Computed properties of HfNb3O8 (Pmm2)

HfNb3O8 was built from HfZr3O8 (Pmm2; itself made from ZrO2 by substitution) by replacing Zr by Nb.

Structure relaxed by PBE in the program VASP. Relaxed separately: the machine-learned potential CHGNet 0.3.0.

Computing times, on virtual CPUs of a shared server
Method | k-points | One run
PBE (VASP) | 9×4×6 | 3.6 min on 2 CPUs
r2SCAN (VASP) | 9×4×6 | 2.7 min on 8 CPUs
CHGNet 0.3.0 | n/a | under 1 s on 1 CPU
One run is the wall time to compute the 12-atom cell from scratch, at fixed geometry with those k-points, plus any analysis of its bands, orbitals and charges, which differs between methods.

A machine-learned potential finds that this structure, once disturbed, distorts and gains at least 67 meV per atom.

The crystal is orthorhombic (Pmm2). Its primitive cell in extended XYZ format, in Å:
12
Lattice="3.5879 0 0 0 7.0686 0 0 0 5.1347" pbc="T T T"
O 1.794 0 3.674
O 1.794 0 1.065
O 0 1.837 1.572
O 0 1.72 4.111
O 1.794 3.534 3.461
O 1.794 3.534 0.941
O 0 5.231 1.572
O 0 5.349 4.111
Nb 0 0 0.052
Nb 1.794 1.719 2.562
Nb 1.794 5.35 2.562
Hf 0 3.534 5.125

Property | Method and value
Formation energy (eV/atom) | PBE gives −2.617
Volume per atom (Å³) | PBE gives 10.85, CHGNet 0.3.0 gives 11.19

It has no band gap in PBE, and the states at the Fermi level are mainly Nb d.

At 0 K, CHGNet 0.3.0 finds it unstable, with imaginary vibration at the zone centre (down to 58i cm⁻¹).